Relaxed structures: Zr2S3Te

Biaxial strain was applied to Zr2S3Te in the (0001) plane. Positive strain is tensile. Indices refer to the conventional cell of the ordered crystal (P3m1). The atoms and the rest of the lattice relaxed, so that the only stress is the imposed one.

Zr2S3Te (P3m1), -3% biaxial strain in the (0001) plane, relaxed in PBE+D3(BJ):
{"group": "P3m1", "cell": {"a": 3.487, "c": 12.685}, "sites": [["S", "1b", "1/3", "2/3", 0.6058], ["S", "1c", "2/3", "1/3", 0.1343], ["S", "1c", "2/3", "1/3", 0.3844], ["Te", "1b", "1/3", "2/3", 0.8926], ["Zr", "1b", "1/3", "2/3", 0.2602], ["Zr", "1c", "2/3", "1/3", 0.7227]]}

Zr2S3Te (P3m1), -1.5% biaxial strain in the (0001) plane, relaxed in PBE+D3(BJ):
{"group": "P3m1", "cell": {"a": 3.54, "c": 12.608}, "sites": [["S", "1b", "1/3", "2/3", 0.6076], ["S", "1c", "2/3", "1/3", 0.1347], ["S", "1c", "2/3", "1/3", 0.3839], ["Te", "1b", "1/3", "2/3", 0.8909], ["Zr", "1b", "1/3", "2/3", 0.2599], ["Zr", "1c", "2/3", "1/3", 0.7229]]}

Zr2S3Te (P3m1), +1.5% biaxial strain in the (0001) plane, relaxed in PBE+D3(BJ):
{"group": "P3m1", "cell": {"a": 3.648, "c": 12.365}, "sites": [["S", "1b", "1/3", "2/3", 0.6107], ["S", "1c", "2/3", "1/3", 0.1341], ["S", "1c", "2/3", "1/3", 0.3832], ["Te", "1b", "1/3", "2/3", 0.8896], ["Zr", "1b", "1/3", "2/3", 0.2588], ["Zr", "1c", "2/3", "1/3", 0.7237]]}

Zr2S3Te (P3m1), +3% biaxial strain in the (0001) plane, relaxed in PBE+D3(BJ):
{"group": "P3m1", "cell": {"a": 3.702, "c": 12.108}, "sites": [["S", "1b", "1/3", "2/3", 0.6108], ["S", "1c", "2/3", "1/3", 0.1327], ["S", "1c", "2/3", "1/3", 0.384], ["Te", "1b", "1/3", "2/3", 0.8903], ["Zr", "1b", "1/3", "2/3", 0.2582], ["Zr", "1c", "2/3", "1/3", 0.7239]]}

Zr2S3Te (P3m1), +3% biaxial strain in the (0001) plane, other dimensions held, relaxed in PBE+D3(BJ):
{"group": "P3m1", "cell": {"a": 3.702, "c": 12.519}, "sites": [["S", "1b", "1/3", "2/3", 0.6145], ["S", "1c", "2/3", "1/3", 0.1358], ["S", "1c", "2/3", "1/3", 0.3804], ["Te", "1b", "1/3", "2/3", 0.8868], ["Zr", "1b", "1/3", "2/3", 0.258], ["Zr", "1c", "2/3", "1/3", 0.7245]]}
